Relaxed structures: InGaO3

A uniaxial stress strained InGaO3 along [0001]. Positive strain is tensile. The atoms and the rest of the lattice relaxed, so that the only stress is the imposed one.

InGaO3 (R-3), -0.8% uniaxial strain along [0001], relaxed in PBEsol (Quantum ESPRESSO):
{"group": "R-3", "cell": {"a": 5.246, "c": 13.96}, "sites": [["Ga", "6c", 0, 0, 0.1487], ["In", "6c", 0, 0, 0.3628], ["O", "18f", 0.0232, 0.3097, 0.7545]]}

InGaO3 (R-3), +0.8% uniaxial strain along [0001], relaxed in PBEsol (Quantum ESPRESSO):
{"group": "R-3", "cell": {"a": 5.223, "c": 14.185}, "sites": [["Ga", "6c", 0, 0, 0.1496], ["In", "6c", 0, 0, 0.3619], ["O", "18f", 0.0233, 0.3799, 0.4214]]}

InGaO3 (R-3), +1.6% uniaxial strain along [0001], relaxed in PBEsol (Quantum ESPRESSO):
{"group": "R-3", "cell": {"a": 5.213, "c": 14.298}, "sites": [["Ga", "6c", 0, 0, 0.1501], ["In", "6c", 0, 0, 0.3615], ["O", "18f", 0.0231, 0.6433, 0.4215]]}

InGaO3 (R-3), +1.6% uniaxial strain along [0001], other dimensions held, relaxed in PBEsol (Quantum ESPRESSO):
{"group": "R-3", "cell": {"a": 5.233, "c": 14.298}, "sites": [["Ga", "6c", 0, 0, 0.1499], ["In", "6c", 0, 0, 0.3615], ["O", "18f", 0.0231, 0.713, 0.7548]]}
